Crystal record: HfTi7Al2N6 (P3m1)

The starting structure is that of Ti4AlN3 (P6_3/mmc), with 1/8 of the Ti replaced by Hf in one ordered arrangement.

The geometry is from r2SCAN (our DFT code, 500 eV cutoff) under symmetry constraints. Values from PBEsol (our DFT code) and the machine-learned potential MACE-MPA-0 follow a separate relaxation.

Computing times, on virtual CPUs of a shared AMD EPYC server
Method | k-points | One run
r2SCAN (our DFT code) | 10×10×1 | 56 s on 1 CPU
r2SCAN (VASP) | 10×10×1 | not given
PBEsol (our DFT code) | 10×10×1 | 37 s on 1 CPU
r2SCAN+rVV10 (VASP) | 10×10×1 | not given
r2SCAN0 (our DFT code) | 4×4×1 | 2.4 min on 1 CPU
HSE06 (our DFT code) | 4×4×1 | 93 s on 1 CPU
HSE06 (VASP) | 4×4×1 | not given
r2SCAN0 (VASP) | 4×4×1 | not given
MACE-MPA-0 | n/a | under 1 s on 1 CPU
One run is the wall time to compute the 16-atom cell from scratch, at fixed geometry with those k-points, plus any analysis of its bands, orbitals and charges, which differs between methods. Semilocal runs correct the energies, forces and stresses of r2SCAN0 (our DFT code), HSE06 (our DFT code), HSE06 (VASP) and r2SCAN0 (VASP) for a coarse k-mesh, and a single run's time leaves them out.

The crystal is trigonal (P3m1). Its primitive cell in POSCAR format:
HfTi7Al2N6
1.0
3.0071 0 0
-1.5035 2.6042 0
0 0 23.6028
N Al Ti Hf
6 2 7 1
Direct
0.6667 0.3333 0.1012
0.3333 0.6667 0.6082
0 0 0.5043
0.6667 0.3333 0.4022
0.3333 0.6667 0.8937
0 0 0.9973
0.6667 0.3333 0.7508
0.3333 0.6667 0.2436
0.3333 0.6667 0.4513
0.6667 0.3333 0.5574
0 0 0.6562
0 0 0.1494
0 0 0.8453
0.6667 0.3333 0.9445
0.3333 0.6667 0.0504
0 0 0.3441

Property | r2SCAN | PBEsol | MACE-MPA-0
Formation energy (eV/atom) | −1.615 | −1.601 | −1.481
Bulk modulus (GPa) | n/a | 210 | 209
Shear modulus (GPa) | n/a | 156 | 136

At 0 K, PBEsol finds no imaginary vibration at the zone centre.